Relaxed structures from a DFT study of Mn on Zr's site in ZrO2 (Pca21)

They can include metastable forms and reference structures, such as a clean host or a free molecule. Learned potentials proposed many of the starting structures, and made any amorphous part.

A periodic cell (MnO64Zr31, charge +3), relaxed in r2SCAN:
96
Lattice="10.5722 0 0 5.2861 -10.1442 0 5.2861 0 -10.1948" pbc="T T T"
Zr 16.017 -8.939 -10.161
Zr 13.407 -6.225 -10.161
Zr 18.551 -6.253 -10.108
Zr 8.146 -1.272 -10.107
Mn 10.953 -8.882 -10.043
O 20.286 -9.88 -9.243
O 14.768 -9.998 -8.89
O 12.004 -5.266 -8.871
O 17.281 -5.225 -8.888
O 9.356 -4.883 -8.895
O 14.637 -4.867 -8.903
O 6.839 -0.13 -8.902
O 12.147 -0.09 -8.864
O 11.309 -7.963 -8.568
O 11.358 -2.82 -8.485
O 16.612 -7.845 -8.415
O 8.72 -7.28 -8.398
O 13.956 -7.272 -8.385
O 6.063 -2.835 -8.413
O 13.986 -2.111 -8.386
O 8.718 -2.2 -8.346
Zr 5.196 -1.166 -7.698
Zr 13.166 -8.975 -7.621
Zr 18.304 -8.846 -7.557
Zr 10.414 -6.181 -7.59
Zr 15.683 -6.215 -7.596
Zr 7.779 -3.861 -7.613
Zr 13.069 -3.825 -7.634
Zr 10.506 -1.194 -7.597
O 9.178 -9.929 -6.502
O 14.462 -9.949 -6.357
O 6.501 -5.227 -6.352
O 9.162 -4.884 -6.364
O 14.412 -4.864 -6.352
O 6.535 -0.168 -6.384
O 11.78 -5.194 -6.335
O 11.795 -0.133 -6.289
O 12.446 -7.886 -5.94
O 9.821 -7.278 -5.872
O 12.474 -2.8 -5.88
O 4.579 -2.146 -5.865
O 7.175 -7.909 -5.795
O 15.122 -7.262 -5.815
O 7.213 -2.869 -5.832
O 9.863 -2.188 -5.844
Zr 10.732 -8.965 -5.128
Zr 8.094 -6.229 -5.088
Zr 13.349 -6.24 -5.091
Zr 5.424 -3.828 -5.102
Zr 8.088 -1.176 -5.106
Zr 13.385 -1.148 -5.105
Zr 15.988 -8.944 -5.035
Zr 10.739 -3.839 -5.041
O 9.327 -9.93 -3.851
O 14.618 -9.964 -3.841
O 6.683 -5.265 -3.817
O 12.012 -5.246 -3.786
O 9.351 -4.916 -3.821
O 14.631 -4.86 -3.819
O 6.681 -0.204 -3.825
O 11.988 -0.202 -3.685
O 3.356 -2.226 -3.354
O 11.271 -7.927 -3.345
O 8.61 -7.266 -3.265
O 13.959 -7.289 -3.291
O 6.005 -2.885 -3.278
O 8.677 -2.261 -3.349
O 5.995 -7.949 -3.206
O 11.29 -2.889 -3.239
Zr 5.128 -6.211 -2.657
Zr 13.009 -8.973 -2.573
Zr 10.417 -6.255 -2.553
Zr 7.77 -3.902 -2.575
Zr 5.075 -1.199 -2.567
Zr 7.765 -8.931 -2.519
Zr 13.055 -3.881 -2.53
Zr 10.316 -1.182 -2.522
O 8.831 -0.086 -1.445
O 8.987 -10.069 -1.261
O 9.14 -4.884 -1.261
O 6.486 -5.398 -1.24
O 11.762 -5.255 -1.234
O 3.861 -5.136 -1.241
O 6.319 -0.179 -1.224
O 6.159 -10.078 -1.067
O 12.545 -7.936 -0.755
O 9.813 -7.313 -0.779
O 7.204 -2.942 -0.775
O 1.905 -2.84 -0.759
O 4.525 -2.335 -0.802
O 9.85 -2.2 -0.714
O 4.687 -7.827 -0.611
O 7.244 -8.064 -0.542
Zr 5.451 -3.95 -0.011
Zr 10.72 -3.88 -0.008
Zr 8 -1.244 -0.027

A periodic cell (MnO64Zr31, charge +3, atomic moments summing to 2.1 μB), relaxed in r2SCAN:
96
Lattice="10.5722 0 0 5.2861 -10.1442 0 5.2861 0 -10.1948" pbc="T T T"
Zr 15.999 -8.954 -10.184
Zr 13.385 -6.236 -10.161
Zr 10.741 -3.9 -10.184
Zr 8.076 -1.229 -10.178
Zr 18.584 -6.283 -10.092
Mn 11.006 -8.968 -9.949
O 20.096 -9.899 -9.069
O 14.69 -9.96 -8.913
O 12.011 -5.253 -8.884
O 17.288 -5.228 -8.889
O 9.363 -4.878 -8.897
O 14.646 -4.866 -8.894
O 6.762 -0.083 -8.93
O 12.055 -0.148 -8.915
O 11.281 -7.949 -8.402
O 16.617 -7.889 -8.424
O 13.957 -7.254 -8.361
O 11.317 -2.854 -8.424
O 6.041 -2.818 -8.416
O 8.661 -2.172 -8.389
O 13.954 -2.139 -8.376
O 8.666 -7.239 -8.338
Zr 18.372 -8.944 -7.662
Zr 10.45 -1.18 -7.653
Zr 5.148 -1.146 -7.688
Zr 13.125 -8.941 -7.609
Zr 10.42 -6.218 -7.62
Zr 15.711 -6.228 -7.618
Zr 7.777 -3.857 -7.63
Zr 13.074 -3.851 -7.639
O 14.468 -9.955 -6.375
O 9.167 -9.938 -6.421
O 6.507 -5.236 -6.351
O 11.796 -5.24 -6.35
O 9.157 -4.88 -6.358
O 6.531 -0.175 -6.393
O 11.814 -0.171 -6.363
O 14.426 -4.871 -6.344
O 7.205 -7.931 -5.861
O 9.85 -2.21 -5.878
O 12.49 -7.926 -5.839
O 9.855 -7.264 -5.821
O 15.132 -7.266 -5.824
O 7.206 -2.862 -5.835
O 12.466 -2.846 -5.848
O 4.557 -2.171 -5.846
Zr 10.725 -8.978 -5.122
Zr 16.025 -8.961 -5.119
Zr 8.088 -6.26 -5.109
Zr 13.375 -6.241 -5.091
Zr 10.722 -3.89 -5.126
Zr 5.443 -3.85 -5.108
Zr 8.101 -1.176 -5.122
Zr 13.367 -1.162 -5.128
O 14.618 -9.92 -3.854
O 9.328 -9.971 -3.828
O 6.721 -5.258 -3.801
O 12.016 -5.236 -3.79
O 9.38 -4.891 -3.807
O 14.666 -4.887 -3.795
O 6.689 -0.213 -3.836
O 11.976 -0.197 -3.769
O 6.015 -7.93 -3.303
O 11.26 -7.933 -3.309
O 8.604 -7.29 -3.262
O 13.96 -7.278 -3.25
O 5.987 -2.87 -3.283
O 11.332 -2.816 -3.278
O 3.26 -2.258 -3.329
O 8.713 -2.246 -3.347
Zr 13.012 -8.992 -2.58
Zr 5.172 -6.234 -2.602
Zr 7.72 -8.987 -2.491
Zr 10.397 -6.244 -2.536
Zr 13.099 -3.977 -2.482
Zr 7.774 -3.88 -2.546
Zr 5.09 -1.18 -2.55
Zr 10.342 -1.064 -2.495
O 14.216 -10.118 -1.399
O 9.053 -10.028 -1.264
O 9.12 -4.899 -1.26
O 6.378 -0.167 -1.27
O 6.478 -5.316 -1.238
O 11.757 -5.26 -1.242
O 3.859 -5.109 -1.232
O 1.046 -0.056 -1.165
O 9.823 -7.301 -0.758
O 7.193 -2.883 -0.764
O 4.507 -2.294 -0.801
O 9.837 -2.231 -0.769
O 12.56 -7.945 -0.748
O 1.92 -2.888 -0.749
O 7.191 -7.991 -0.595
O 4.711 -7.665 -0.613
Zr 10.714 -3.866 0.001
Zr 8.072 -1.195 -0.02

A periodic cell (MnO64Zr31, charge +1, atomic moments summing to 2 μB), relaxed in r2SCAN:
96
Lattice="10.5722 0 0 5.2861 -10.1442 0 5.2861 0 -10.1948" pbc="T T T"
Zr 15.995 -8.946 -10.179
Zr 13.385 -6.218 -10.155
Zr 10.734 -3.901 -10.191
Zr 8.077 -1.211 -10.151
Zr 18.581 -6.278 -10.12
Mn 10.981 -8.855 -10.028
O 20.059 -9.873 -9.08
O 14.684 -9.963 -8.906
O 12.001 -5.248 -8.875
O 17.286 -5.232 -8.894
O 9.36 -4.868 -8.893
O 14.644 -4.865 -8.893
O 6.757 -0.103 -8.921
O 12.043 -0.145 -8.894
O 11.279 -7.959 -8.448
O 16.602 -7.898 -8.4
O 8.661 -7.222 -8.351
O 13.942 -7.249 -8.355
O 6.033 -2.823 -8.406
O 11.31 -2.849 -8.411
O 8.657 -2.169 -8.366
O 13.946 -2.135 -8.361
Zr 18.372 -8.928 -7.659
Zr 5.138 -1.115 -7.72
Zr 13.111 -8.95 -7.627
Zr 10.41 -6.202 -7.604
Zr 15.697 -6.242 -7.612
Zr 7.768 -3.86 -7.623
Zr 13.062 -3.842 -7.619
Zr 10.452 -1.173 -7.632
O 9.164 -9.937 -6.421
O 14.455 -9.946 -6.374
O 6.491 -5.231 -6.352
O 9.142 -4.887 -6.357
O 6.521 -0.172 -6.389
O 11.779 -5.22 -6.333
O 14.416 -4.877 -6.342
O 11.81 -0.172 -6.334
O 12.483 -7.918 -5.866
O 9.862 -2.192 -5.854
O 7.218 -7.938 -5.842
O 9.855 -7.264 -5.832
O 15.143 -7.263 -5.807
O 7.216 -2.874 -5.821
O 12.493 -2.848 -5.827
O 4.575 -2.159 -5.848
Zr 10.728 -8.966 -5.107
Zr 16.026 -8.956 -5.084
Zr 8.083 -6.257 -5.09
Zr 13.367 -6.248 -5.078
Zr 5.428 -3.839 -5.097
Zr 8.096 -1.173 -5.109
Zr 13.387 -1.165 -5.098
Zr 10.728 -3.851 -5.05
O 14.639 -9.955 -3.856
O 9.336 -9.945 -3.825
O 6.696 -5.259 -3.805
O 12.01 -5.256 -3.788
O 9.352 -4.911 -3.81
O 14.647 -4.878 -3.799
O 6.693 -0.202 -3.827
O 11.995 -0.203 -3.728
O 5.998 -7.938 -3.276
O 11.261 -7.937 -3.31
O 8.603 -7.267 -3.25
O 5.995 -2.879 -3.27
O 3.351 -2.223 -3.313
O 8.665 -2.238 -3.343
O 13.948 -7.272 -3.244
O 11.283 -2.89 -3.244
Zr 13.018 -8.973 -2.566
Zr 5.148 -6.238 -2.601
Zr 7.767 -3.879 -2.553
Zr 5.083 -1.193 -2.552
Zr 7.725 -8.94 -2.5
Zr 10.4 -6.259 -2.544
Zr 13.047 -3.894 -2.527
Zr 10.348 -1.16 -2.506
O 8.898 -0.03 -1.436
O 9.029 -10.022 -1.26
O 9.125 -4.888 -1.255
O 6.482 -5.316 -1.24
O 11.757 -5.253 -1.239
O 3.853 -5.086 -1.232
O 6.36 -0.164 -1.246
O 6.269 -10.13 -1.134
O 1.908 -2.845 -0.758
O 4.522 -2.273 -0.762
O 12.509 -7.94 -0.742
O 9.811 -7.29 -0.748
O 7.198 -2.891 -0.748
O 9.836 -2.223 -0.73
O 7.209 -7.981 -0.592
O 4.688 -7.683 -0.603
Zr 10.714 -3.872 -0.001
Zr 8.06 -1.181 -0.013

A periodic cell (MnO64Zr31, charge +1, atomic moments summing to 3.8 μB), relaxed in r2SCAN:
96
Lattice="10.5722 0 0 5.2861 -10.1442 0 5.2861 0 -10.1948" pbc="T T T"
Zr 16.015 -8.957 -10.187
Zr 13.395 -6.193 -10.163
Zr 18.623 -6.247 -10.124
Mn 11.007 -8.982 -9.936
O 20.088 -9.9 -9.07
O 14.684 -9.957 -8.919
O 12.007 -5.243 -8.888
O 17.297 -5.23 -8.898
O 9.375 -4.871 -8.9
O 14.647 -4.866 -8.905
O 6.763 -0.095 -8.928
O 12.058 -0.142 -8.917
O 11.264 -7.966 -8.377
O 16.59 -7.911 -8.398
O 13.928 -7.244 -8.368
O 6.032 -2.83 -8.415
O 11.309 -2.849 -8.421
O 8.643 -2.164 -8.383
O 13.941 -2.135 -8.361
O 8.651 -7.22 -8.342
Zr 18.368 -8.924 -7.661
Zr 5.139 -1.155 -7.689
Zr 10.446 -1.179 -7.652
Zr 13.117 -8.928 -7.603
Zr 10.414 -6.222 -7.606
Zr 15.704 -6.244 -7.625
Zr 7.779 -3.861 -7.626
Zr 13.059 -3.845 -7.625
O 14.456 -9.956 -6.378
O 9.162 -9.942 -6.422
O 6.492 -5.241 -6.357
O 9.137 -4.89 -6.355
O 14.421 -4.876 -6.353
O 6.524 -0.178 -6.394
O 11.807 -0.178 -6.364
O 11.783 -5.228 -6.343
O 9.86 -2.203 -5.874
O 7.221 -7.947 -5.848
O 12.496 -7.933 -5.834
O 9.862 -7.263 -5.808
O 15.138 -7.273 -5.835
O 7.209 -2.875 -5.832
O 12.492 -2.858 -5.832
O 4.574 -2.172 -5.849
Zr 10.731 -8.97 -5.106
Zr 16.025 -8.966 -5.109
Zr 8.083 -6.266 -5.088
Zr 13.376 -6.243 -5.083
Zr 5.434 -3.858 -5.098
Zr 10.723 -3.862 -5.059
Zr 8.102 -1.187 -5.111
Zr 13.384 -1.174 -5.114
O 14.644 -9.958 -3.859
O 9.332 -9.951 -3.832
O 6.703 -5.259 -3.813
O 12.005 -5.265 -3.8
O 9.355 -4.919 -3.813
O 14.648 -4.89 -3.809
O 6.698 -0.208 -3.837
O 11.995 -0.205 -3.783
O 8.663 -2.243 -3.35
O 11.264 -7.957 -3.285
O 6.009 -7.944 -3.309
O 13.95 -7.276 -3.258
O 5.995 -2.881 -3.276
O 11.284 -2.895 -3.253
O 3.352 -2.219 -3.312
O 8.6 -7.275 -3.235
Zr 13.04 -8.988 -2.578
Zr 5.149 -6.263 -2.605
Zr 7.772 -3.881 -2.567
Zr 5.098 -1.191 -2.566
Zr 7.716 -8.979 -2.536
Zr 10.399 -6.274 -2.548
Zr 13.05 -3.901 -2.544
Zr 10.376 -1.161 -2.514
O 8.944 -0.008 -1.418
O 9.055 -9.982 -1.262
O 9.135 -4.886 -1.265
O 6.39 -0.164 -1.264
O 6.49 -5.316 -1.25
O 11.77 -5.274 -1.25
O 3.868 -5.037 -1.246
O 1.075 -0.085 -1.188
O 1.93 -2.876 -0.757
O 7.204 -2.893 -0.758
O 4.539 -2.241 -0.762
O 12.582 -7.943 -0.729
O 4.719 -7.589 -0.658
O 9.808 -7.296 -0.73
O 9.847 -2.231 -0.735
O 7.103 -7.956 -0.594
Zr 5.454 -3.894 -0.011
Zr 10.731 -3.881 -0.016
Zr 2.8 -1.212 -0.002
Zr 8.076 -1.193 -0.03

A periodic cell (MnO64Zr31, charge -1, atomic moments summing to 3.8 μB), relaxed in r2SCAN:
96
Lattice="10.5722 0 0 5.2861 -10.1442 0 5.2861 0 -10.1948" pbc="T T T"
Zr 13.359 -6.265 -10.184
Zr 18.682 -6.306 -10.171
Mn 10.844 -8.809 -10.013
O 19.966 -9.851 -9.033
O 6.679 -0.08 -8.982
O 14.632 -9.956 -8.941
O 17.285 -5.26 -8.906
O 12.002 -5.245 -8.898
O 14.637 -4.869 -8.907
O 9.35 -4.848 -8.906
O 12 -0.177 -8.947
O 16.567 -7.946 -8.382
O 13.933 -7.246 -8.36
O 11.288 -2.869 -8.39
O 6.002 -2.845 -8.393
O 8.614 -2.156 -8.36
O 13.928 -2.132 -8.369
O 8.621 -7.208 -8.306
O 11.3 -7.911 -8.128
Zr 18.354 -8.951 -7.695
Zr 10.408 -1.174 -7.676
Zr 5.132 -1.111 -7.735
Zr 13.057 -8.938 -7.645
Zr 10.401 -6.211 -7.601
Zr 15.705 -6.244 -7.642
Zr 7.762 -3.873 -7.649
Zr 13.063 -3.86 -7.644
O 14.458 -9.951 -6.396
O 9.171 -9.935 -6.424
O 6.492 -5.246 -6.355
O 14.428 -4.875 -6.357
O 6.526 -0.2 -6.403
O 11.812 -0.186 -6.411
O 11.797 -5.238 -6.34
O 9.129 -4.872 -6.342
O 4.589 -2.175 -5.856
O 9.88 -2.19 -5.852
O 7.235 -7.956 -5.84
O 15.165 -7.253 -5.821
O 7.222 -2.886 -5.817
O 12.507 -2.87 -5.828
O 12.562 -7.99 -5.726
O 9.877 -7.229 -5.74
Zr 10.751 -8.957 -5.12
Zr 16.033 -8.973 -5.135
Zr 8.08 -6.268 -5.073
Zr 13.395 -6.251 -5.072
Zr 5.438 -3.869 -5.095
Zr 10.734 -3.871 -5.065
Zr 8.108 -1.185 -5.124
Zr 13.4 -1.173 -5.14
O 14.647 -9.958 -3.87
O 11.997 -0.183 -3.873
O 9.347 -9.962 -3.85
O 6.716 -5.265 -3.797
O 12.014 -5.264 -3.802
O 9.367 -4.909 -3.804
O 14.666 -4.909 -3.797
O 6.708 -0.211 -3.842
O 5.988 -7.971 -3.29
O 11.252 -7.98 -3.259
O 5.995 -2.885 -3.272
O 11.29 -2.895 -3.252
O 3.354 -2.213 -3.311
O 8.655 -2.234 -3.336
O 8.597 -7.271 -3.217
O 13.927 -7.263 -3.232
Zr 13.054 -8.987 -2.57
Zr 7.777 -3.889 -2.553
Zr 5.112 -1.184 -2.576
Zr 7.714 -9.006 -2.531
Zr 5.136 -6.308 -2.51
Zr 10.398 -6.281 -2.545
Zr 13.061 -3.901 -2.533
Zr 10.41 -1.155 -2.536
O 14.314 -10.104 -1.402
O 9.152 -9.952 -1.286
O 11.777 -5.29 -1.262
O 3.863 -4.96 -1.254
O 9.13 -4.902 -1.259
O 1.298 -0.307 -1.34
O 6.455 -0.194 -1.287
O 6.498 -5.277 -1.248
O 4.548 -2.215 -0.756
O 12.499 -7.973 -0.722
O 9.823 -7.275 -0.713
O 1.963 -2.937 -0.699
O 7.209 -2.882 -0.744
O 9.86 -2.23 -0.736
O 7.144 -8.005 -0.637
O 4.605 -7.362 -0.627
Zr 10.724 -8.97 -0.023
Zr 5.443 -3.89 -0.006
Zr 10.742 -3.901 -0.008
Zr 2.773 -1.165 -0.037
Zr 8.094 -1.171 -0.041

A periodic cell (MnO64Zr31, charge -3, atomic moments summing to 2 μB), relaxed in r2SCAN:
96
Lattice="10.5722 0 0 5.2861 -10.1442 0 5.2861 0 -10.1948" pbc="T T T"
Zr 16.028 -3.891 -10.189
Zr 8.098 -1.175 -10.167
Zr 13.412 -1.156 -10.191
O 14.646 -9.98 -8.934
O 19.833 -10.014 -8.901
O 11.981 -5.296 -8.908
O 17.277 -5.298 -8.925
O 9.345 -4.888 -8.934
O 14.629 -4.91 -8.928
O 11.95 -0.228 -8.948
O 6.773 -0.286 -8.817
O 16.558 -7.985 -8.384
O 13.907 -7.285 -8.398
O 8.634 -7.248 -8.374
O 5.982 -2.911 -8.354
O 11.28 -2.911 -8.355
O 13.937 -2.247 -8.389
O 8.672 -2.238 -8.337
O 11.263 -7.991 -7.908
Zr 12.992 -8.976 -7.656
Zr 18.377 -8.998 -7.731
Zr 15.693 -6.277 -7.68
Zr 7.755 -3.921 -7.661
Zr 13.054 -3.902 -7.654
Zr 10.405 -1.192 -7.664
Zr 5.133 -1.109 -7.72
Zr 10.388 -6.279 -7.6
O 14.445 -9.971 -6.403
O 9.168 -9.926 -6.375
O 6.478 -5.262 -6.369
O 9.119 -4.889 -6.351
O 14.436 -4.878 -6.385
O 11.825 -0.202 -6.408
O 11.793 -5.266 -6.342
O 6.505 -0.217 -6.325
O 7.249 -7.95 -5.905
O 15.137 -7.257 -5.876
O 7.233 -2.88 -5.821
O 12.522 -2.881 -5.819
O 4.574 -2.169 -5.833
O 9.883 -2.176 -5.805
O 9.865 -7.196 -5.688
O 12.588 -8.023 -5.634
Zr 16.044 -8.947 -5.165
Zr 10.739 -8.944 -5.119
Zr 8.049 -6.287 -5.051
Zr 13.381 -6.249 -5.098
Zr 5.451 -3.851 -5.122
Zr 10.741 -3.87 -5.071
Zr 8.095 -1.162 -5.108
Zr 13.394 -1.16 -5.107
O 14.623 -9.878 -3.866
O 11.969 -0.146 -3.862
O 9.363 -9.97 -3.849
O 11.996 -5.257 -3.807
O 6.734 -5.161 -3.822
O 9.36 -4.857 -3.803
O 14.641 -4.856 -3.84
O 6.708 -0.181 -3.812
O 6.04 -7.775 -3.507
O 13.904 -7.211 -3.265
O 11.301 -2.867 -3.272
O 5.989 -2.843 -3.276
O 3.343 -2.176 -3.269
O 8.635 -2.157 -3.29
O 11.246 -7.97 -3.219
O 8.608 -7.227 -3.223
Zr 13.046 -8.936 -2.582
Zr 10.384 -6.254 -2.55
Zr 5.125 -6.223 -2.575
Zr 5.114 -1.147 -2.56
Zr 7.657 -8.951 -2.482
Zr 13.03 -3.864 -2.536
Zr 7.781 -3.836 -2.541
Zr 10.409 -1.081 -2.527
O 14.387 -9.952 -1.296
O 9.181 -9.925 -1.271
O 11.784 -5.278 -1.272
O 6.5 -5.241 -1.276
O 3.874 -4.872 -1.282
O 9.137 -4.88 -1.268
O 6.513 -0.192 -1.286
O 1.361 -0.392 -1.236
Mn 5.498 -8.988 -0.868
O 4.554 -7.291 -0.852
O 12.487 -7.963 -0.716
O 7.144 -7.938 -0.717
O 9.841 -7.256 -0.709
O 1.971 -2.955 -0.661
O 7.219 -2.884 -0.707
O 4.587 -2.188 -0.725
O 9.866 -2.2 -0.731
Zr 10.724 -8.976 -0.03
Zr 8.066 -6.274 -0.014
Zr 13.442 -6.301 -0.027
Zr 5.443 -3.886 -0.004

A periodic cell (MnO64Zr31, charge -3, atomic moments summing to 4 μB), relaxed in r2SCAN:
96
Lattice="10.5722 0 0 5.2861 -10.1442 0 5.2861 0 -10.1948" pbc="T T T"
Zr 16.033 -3.892 -10.192
Mn 10.738 -8.859 -10.117
O 14.622 -9.956 -8.934
O 19.882 -9.958 -8.938
O 11.988 -5.275 -8.902
O 17.281 -5.272 -8.901
O 9.35 -4.88 -8.922
O 14.637 -4.883 -8.916
O 6.732 -0.235 -8.864
O 11.967 -0.216 -8.932
O 16.563 -7.97 -8.364
O 13.93 -7.267 -8.382
O 5.983 -2.893 -8.358
O 11.281 -2.895 -8.366
O 8.639 -2.202 -8.362
O 13.93 -2.2 -8.376
O 8.631 -7.246 -8.347
O 11.29 -7.949 -8.212
Zr 13.023 -8.959 -7.657
Zr 18.351 -8.98 -7.693
Zr 15.701 -6.249 -7.659
Zr 13.055 -3.886 -7.658
Zr 10.394 -1.185 -7.67
Zr 5.125 -1.139 -7.696
Zr 10.404 -6.257 -7.633
Zr 7.759 -3.892 -7.645
O 14.451 -9.953 -6.388
O 9.164 -9.942 -6.379
O 9.143 -4.884 -6.356
O 14.437 -4.88 -6.372
O 11.815 -0.207 -6.391
O 6.51 -5.29 -6.344
O 11.795 -5.256 -6.348
O 6.506 -0.202 -6.344
O 7.239 -7.963 -5.843
O 12.54 -7.977 -5.763
O 15.158 -7.261 -5.842
O 9.879 -7.244 -5.769
O 7.228 -2.886 -5.82
O 12.516 -2.883 -5.819
O 4.58 -2.184 -5.829
O 9.875 -2.193 -5.836
Zr 10.748 -8.96 -5.088
Zr 16.04 -8.965 -5.138
Zr 8.087 -6.266 -5.078
Zr 13.39 -6.252 -5.099
Zr 5.459 -3.882 -5.099
Zr 10.739 -3.878 -5.083
Zr 8.102 -1.173 -5.109
Zr 13.392 -1.173 -5.111
O 14.648 -9.939 -3.854
O 11.992 -0.175 -3.857
O 9.353 -9.966 -3.833
O 11.995 -5.279 -3.803
O 6.73 -5.236 -3.805
O 9.362 -4.883 -3.815
O 14.646 -4.893 -3.824
O 6.713 -0.204 -3.804
O 11.267 -7.973 -3.25
O 5.994 -7.934 -3.33
O 8.635 -7.26 -3.253
O 13.913 -7.258 -3.279
O 5.986 -2.879 -3.271
O 11.276 -2.878 -3.268
O 3.344 -2.187 -3.272
O 8.639 -2.197 -3.309
Zr 7.718 -8.966 -2.515
Zr 13.065 -8.966 -2.547
Zr 5.118 -6.279 -2.519
Zr 10.407 -6.259 -2.548
Zr 7.775 -3.867 -2.546
Zr 13.043 -3.885 -2.546
Zr 5.118 -1.174 -2.548
Zr 10.421 -1.137 -2.528
O 14.359 -10.049 -1.351
O 9.171 -9.927 -1.277
O 11.807 -5.286 -1.254
O 6.503 -5.246 -1.261
O 9.147 -4.886 -1.274
O 3.869 -4.846 -1.274
O 1.301 -0.289 -1.308
O 6.482 -0.184 -1.267
O 7.234 -7.922 -0.77
O 4.54 -7.228 -0.764
O 12.508 -7.975 -0.706
O 9.886 -7.245 -0.708
O 1.943 -2.916 -0.7
O 7.212 -2.874 -0.728
O 4.574 -2.174 -0.716
O 9.857 -2.225 -0.744
Zr 10.727 -8.96 -0.009
Zr 8.074 -6.269 -0.015
Zr 13.417 -6.272 -0.015
Zr 5.444 -3.88 -0.006
Zr 2.772 -1.151 -0.016
Zr 8.106 -1.159 -0.017

A periodic cell (MnO64Zr31, charge -2, atomic moments summing to 4.8 μB), relaxed in r2SCAN:
96
Lattice="10.5722 0 0 5.2861 -10.1442 0 5.2861 0 -10.1948" pbc="T T T"
Zr 16.026 -3.901 -10.192
Mn 10.741 -8.87 -10.12
O 14.625 -9.956 -8.932
O 19.883 -9.961 -8.928
O 11.994 -5.262 -8.915
O 17.279 -5.272 -8.912
O 9.353 -4.878 -8.919
O 14.641 -4.885 -8.912
O 6.729 -0.237 -8.87
O 11.968 -0.206 -8.936
O 16.566 -7.97 -8.363
O 13.932 -7.268 -8.379
O 5.988 -2.894 -8.359
O 11.285 -2.889 -8.362
O 8.645 -2.204 -8.362
O 13.93 -2.202 -8.364
O 8.629 -7.242 -8.346
O 11.296 -7.945 -8.214
Zr 13.024 -8.966 -7.661
Zr 18.359 -8.982 -7.693
Zr 15.7 -6.261 -7.66
Zr 7.76 -3.893 -7.655
Zr 13.059 -3.893 -7.651
Zr 10.396 -1.184 -7.672
Zr 5.127 -1.145 -7.691
Zr 10.408 -6.258 -7.637
O 14.442 -9.963 -6.385
O 9.16 -9.944 -6.372
O 6.496 -5.263 -6.363
O 11.794 -5.259 -6.356
O 9.137 -4.881 -6.357
O 14.435 -4.885 -6.367
O 11.809 -0.201 -6.397
O 6.504 -0.197 -6.348
O 7.239 -7.961 -5.839
O 12.541 -7.98 -5.757
O 15.157 -7.261 -5.834
O 9.878 -7.241 -5.778
O 7.228 -2.886 -5.816
O 12.517 -2.889 -5.808
O 4.585 -2.186 -5.823
O 9.877 -2.19 -5.83
Zr 10.743 -8.957 -5.098
Zr 16.036 -8.97 -5.134
Zr 8.086 -6.266 -5.088
Zr 13.389 -6.259 -5.09
Zr 5.449 -3.886 -5.097
Zr 10.735 -3.882 -5.088
Zr 8.102 -1.183 -5.104
Zr 13.392 -1.179 -5.11
O 11.994 -0.179 -3.854
O 9.359 -9.963 -3.826
O 14.655 -9.947 -3.846
O 12.004 -5.258 -3.816
O 6.734 -5.239 -3.818
O 9.368 -4.888 -3.815
O 14.653 -4.894 -3.814
O 6.721 -0.194 -3.814
O 11.267 -7.966 -3.253
O 5.997 -7.937 -3.329
O 8.639 -7.264 -3.267
O 13.913 -7.259 -3.27
O 5.989 -2.874 -3.272
O 11.275 -2.88 -3.259
O 3.346 -2.188 -3.272
O 8.643 -2.202 -3.3
Zr 10.409 -6.264 -2.551
Zr 5.121 -1.173 -2.55
Zr 7.724 -8.963 -2.527
Zr 13.067 -8.973 -2.546
Zr 5.12 -6.289 -2.509
Zr 7.774 -3.879 -2.549
Zr 13.049 -3.883 -2.545
Zr 10.422 -1.144 -2.52
O 14.351 -10.059 -1.348
O 9.159 -9.93 -1.276
O 11.797 -5.271 -1.274
O 6.495 -5.231 -1.271
O 9.14 -4.891 -1.272
O 3.862 -4.843 -1.27
O 1.287 -0.261 -1.31
O 6.475 -0.183 -1.274
O 7.238 -7.912 -0.779
O 4.545 -7.224 -0.75
O 12.507 -7.974 -0.709
O 9.885 -7.242 -0.711
O 1.945 -2.909 -0.698
O 7.211 -2.872 -0.729
O 4.571 -2.171 -0.72
O 9.865 -2.219 -0.722
Zr 10.724 -8.961 -0.013
Zr 8.07 -6.273 -0.012
Zr 13.416 -6.276 -0.013
Zr 5.438 -3.876 -0.008
Zr 8.103 -1.167 -0.008
Zr 2.767 -1.149 -0.018
